Relaxed structures: BiSeO

A uniaxial stress strained BiSeO along [001]. Positive strain is tensile. Indices refer to the conventional cell of the ordered crystal (I4/mmm). The atoms and the rest of the lattice relaxed, so that the only stress is the imposed one.

BiSeO (I4/mmm), relaxed in PBEsol (VASP):
{"group": "I4/mmm", "cell": {"a": 3.976, "c": 15.38}, "sites": [["Bi", "4e", 0, 0, 0.168], ["O", "4d", 0, 0.5, 0.25], ["Se", "4e", 0, 0, 0.4234]]}

BiSeO (I4/mmm), relaxed in SCAN+rVV10 (VASP):
{"group": "I4/mmm", "cell": {"a": 3.98, "c": 15.457}, "sites": [["Bi", "4e", 0, 0, 0.1683], ["O", "4d", 0, 0.5, 0.25], ["Se", "4e", 0, 0, 0.4242]]}

BiSeO (I4/mmm), relaxed in PBEsol+D3 (SIESTA):
{"group": "I4/mmm", "cell": {"a": 3.992, "c": 15.232}, "sites": [["Bi", "4e", 0, 0, 0.1657], ["O", "4d", 0, 0.5, 0.25], ["Se", "4e", 0, 0, 0.422]]}

BiSeO (I4/mmm), -1% uniaxial strain along [001], relaxed in PBEsol (VASP):
{"group": "I4/mmm", "cell": {"a": 3.984, "c": 15.226}, "sites": [["Bi", "4e", 0, 0, 0.1676], ["O", "4d", 0, 0.5, 0.25], ["Se", "4e", 0, 0, 0.4228]]}

BiSeO (I4/mmm), -1% uniaxial strain along [001], relaxed in r2SCAN (VASP):
{"group": "I4/mmm", "cell": {"a": 4.006, "c": 15.377}, "sites": [["Bi", "4e", 0, 0, 0.1687], ["O", "4d", 0, 0.5, 0.25], ["Se", "4e", 0, 0, 0.4239]]}

BiSeO (I4/mmm), -1% uniaxial strain along [001], relaxed in SCAN+rVV10 (VASP):
{"group": "I4/mmm", "cell": {"a": 3.989, "c": 15.302}, "sites": [["Bi", "4e", 0, 0, 0.1678], ["O", "4d", 0, 0.5, 0.25], ["Se", "4e", 0, 0, 0.4236]]}

BiSeO (I4/mmm), -1% uniaxial strain along [001], relaxed in PBEsol+D3 (SIESTA):
{"group": "I4/mmm", "cell": {"a": 4.0, "c": 15.079}, "sites": [["Bi", "4e", 0, 0, 0.1652], ["O", "4d", 0, 0.5, 0.25], ["Se", "4e", 0, 0, 0.4214]]}

BiSeO (I4/mmm), +1% uniaxial strain along [001], relaxed in PBEsol (VASP):
{"group": "I4/mmm", "cell": {"a": 3.967, "c": 15.533}, "sites": [["Bi", "4e", 0, 0, 0.1685], ["O", "4d", 0, 0.5, 0.25], ["Se", "4e", 0, 0, 0.424]]}

BiSeO (I4/mmm), +1% uniaxial strain along [001], relaxed in r2SCAN (VASP):
{"group": "I4/mmm", "cell": {"a": 3.99, "c": 15.687}, "sites": [["Bi", "4e", 0, 0, 0.1695], ["O", "4d", 0, 0.5, 0.25], ["Se", "4e", 0, 0, 0.4251]]}

BiSeO (I4/mmm), +1% uniaxial strain along [001], relaxed in SCAN+rVV10 (VASP):
{"group": "I4/mmm", "cell": {"a": 3.972, "c": 15.612}, "sites": [["Bi", "4e", 0, 0, 0.1688], ["O", "4d", 0, 0.5, 0.25], ["Se", "4e", 0, 0, 0.4247]]}

BiSeO (I4/mmm), +1% uniaxial strain along [001], relaxed in PBEsol+D3 (SIESTA):
{"group": "I4/mmm", "cell": {"a": 3.984, "c": 15.384}, "sites": [["Bi", "4e", 0, 0, 0.1662], ["O", "4d", 0, 0.5, 0.25], ["Se", "4e", 0, 0, 0.4226]]}

BiSeO (I4/mmm), +2% uniaxial strain along [001], relaxed in PBEsol (VASP):
{"group": "I4/mmm", "cell": {"a": 3.959, "c": 15.687}, "sites": [["Bi", "4e", 0, 0, 0.1689], ["O", "4d", 0, 0.5, 0.25], ["Se", "4e", 0, 0, 0.4246]]}

BiSeO (I4/mmm), +2% uniaxial strain along [001], relaxed in r2SCAN (VASP):
{"group": "I4/mmm", "cell": {"a": 3.982, "c": 15.843}, "sites": [["Bi", "4e", 0, 0, 0.1699], ["O", "4d", 0, 0.5, 0.25], ["Se", "4e", 0, 0, 0.4256]]}

BiSeO (I4/mmm), +2% uniaxial strain along [001], relaxed in SCAN+rVV10 (VASP):
{"group": "I4/mmm", "cell": {"a": 3.964, "c": 15.766}, "sites": [["Bi", "4e", 0, 0, 0.1692], ["O", "4d", 0, 0.5, 0.25], ["Se", "4e", 0, 0, 0.4253]]}

BiSeO (I4/mmm), +2% uniaxial strain along [001], relaxed in PBEsol+D3 (SIESTA):
{"group": "I4/mmm", "cell": {"a": 3.975, "c": 15.536}, "sites": [["Bi", "4e", 0, 0, 0.1666], ["O", "4d", 0, 0.5, 0.25], ["Se", "4e", 0, 0, 0.4232]]}

BiSeO (I4/mmm), +2% uniaxial strain along [001], other dimensions held, relaxed in PBEsol (VASP):
{"group": "I4/mmm", "cell": {"a": 3.976, "c": 15.687}, "sites": [["Bi", "4e", 0, 0, 0.1691], ["O", "4d", 0, 0.5, 0.25], ["Se", "4e", 0, 0, 0.4245]]}

BiSeO (I4/mmm), +2% uniaxial strain along [001], other dimensions held, relaxed in r2SCAN (VASP):
{"group": "I4/mmm", "cell": {"a": 3.998, "c": 15.843}, "sites": [["Bi", "4e", 0, 0, 0.1702], ["O", "4d", 0, 0.5, 0.25], ["Se", "4e", 0, 0, 0.4256]]}

BiSeO (I4/mmm), +2% uniaxial strain along [001], other dimensions held, relaxed in SCAN+rVV10 (VASP):
{"group": "I4/mmm", "cell": {"a": 3.98, "c": 15.766}, "sites": [["Bi", "4e", 0, 0, 0.1695], ["O", "4d", 0, 0.5, 0.25], ["Se", "4e", 0, 0, 0.4252]]}

BiSeO (I4/mmm), +2% uniaxial strain along [001], other dimensions held, relaxed in PBEsol+D3 (SIESTA):
{"group": "I4/mmm", "cell": {"a": 3.992, "c": 15.536}, "sites": [["Bi", "4e", 0, 0, 0.1668], ["O", "4d", 0, 0.5, 0.25], ["Se", "4e", 0, 0, 0.4231]]}
